Cubic Sc3ZnN from first principles

The starting structure is a calculated one, made by putting other elements into a structure from the Materials Project or the Crystallography Open Database and relaxing it with the learned potential PET-OMat.

Method
The geometry is from r2SCAN (our DFT code, 500 eV cutoff) under symmetry constraints. Single-point runs followed with the hybrid HSE06 (our DFT code). Values from PBEsol (our DFT code) and the machine-learned potential PET-MAD-S 1.6 follow a separate relaxation.

Computing times, on virtual CPUs of a shared Intel Xeon server
Method | k-points | One run
r2SCAN (our DFT code) | 8×8×8 | 28 s on 1 CPU
r2SCAN (VASP) | 8×8×8 | not given
PBEsol (our DFT code) | 8×8×8 | 17 s on 1 CPU
r2SCAN-L (VASP) | 8×8×8 | not given
rSCAN (VASP) | 8×8×8 | not given
HISS (our DFT code) | 8×8×8 | 53 s on 4 CPUs
HSE06 (our DFT code) | 8×8×8 | 58 s on 4 CPUs
PET-MAD-S 1.6 | n/a | under 1 s on 1 CPU
One run is the wall time to compute the 5-atom cell from scratch, at fixed geometry with those k-points, plus any analysis of its bands, orbitals and charges, which differs between methods.

A machine-learned potential finds that this structure, once disturbed, distorts and gains at least 7 meV per atom. HSE06 tends to make a metal's bands too wide and its moments too large, so a GGA is often nearer to measurement. The density of states is a broadened average over interpolated bands, and can be 20% or more from the value at the Fermi level itself.

Structure
The crystal is cubic (Pm-3m). Its primitive cell in fractional coordinates:
a, b, c = 4.387, 4.387, 4.387 Å; α, β, γ = 90°, 90°, 90°
N 0.5 0.5 0.5
Sc 0 0.5 0.5
Sc 0.5 0 0.5
Sc 0.5 0.5 0
Zn 0 0 0

Properties
Property | r2SCAN | HSE06 | PBEsol | PET-MAD-S 1.6
Formation energy (eV/atom) | −1.120 | n/a | −1.043 | −1.123
Volume per atom (Å³) | 16.89 | n/a | 16.50 | 16.71
Bulk modulus (GPa) | n/a | n/a | 114 | 120
Density of states within 0.4 eV of E_F (states/eV per atom) | 0.68 | 0.35 | 0.89 | n/a
Shear modulus (GPa) | n/a | n/a | 82 | 88
Debye temperature from elasticity (K) | n/a | n/a | 563 | 584

It has no band gap in r2SCAN, and the states at the Fermi level are mainly Sc d. It has none in HISS or HSE06 either.

Stability
At 0 K, PBEsol finds no imaginary vibration at the zone centre, though PET-MAD-S 1.6 finds it unstable, with imaginary vibration in a supercell of 40 atoms (down to 36i cm⁻¹).